Relaxed structures: InAs

Biaxial strain was applied to InAs in the (11-20) plane. Positive strain is tensile. The atoms and the rest of the lattice relaxed, so that the only stress is the imposed one.

InAs (P63mc), -1% biaxial strain in the (11-20) plane, relaxed in PBEsol (VASP):
{"group": "Cmc2_1", "cell": {"a": 4.334, "b": 7.37, "c": 6.992}, "sites": [["As", "4a", 0, 0.3301, 0.6243], ["In", "4a", 0, 0.3342, 0.0002]]}

InAs (P63mc), -0.5% biaxial strain in the (11-20) plane, relaxed in PBEsol (VASP):
{"group": "Cmc2_1", "cell": {"a": 4.316, "b": 7.407, "c": 7.027}, "sites": [["As", "4a", 0, 0.3319, 0.6247], ["In", "4a", 0, 0.3335, 0.9998]]}

InAs (P63mc), +0.5% biaxial strain in the (11-20) plane, relaxed in PBEsol (VASP):
{"group": "Cmc2_1", "cell": {"a": 4.28, "b": 7.481, "c": 7.098}, "sites": [["As", "4a", 0, 0.3346, 0.1254], ["In", "4a", 0, 0.3332, 0.4991]]}

InAs (P63mc), +1% biaxial strain in the (11-20) plane, relaxed in PBEsol (VASP):
{"group": "Cmc2_1", "cell": {"a": 4.265, "b": 7.518, "c": 7.133}, "sites": [["As", "4a", 0, 0.3358, 0.1258], ["In", "4a", 0, 0.333, 0.4987]]}

InAs (P63mc), +1% biaxial strain in the (11-20) plane, other dimensions held, relaxed in PBEsol (VASP):
{"group": "Cmc2_1", "cell": {"a": 4.298, "b": 7.518, "c": 7.133}, "sites": [["As", "4a", 0, 0.3347, 0.1254], ["In", "4a", 0, 0.3332, 0.4991]]}
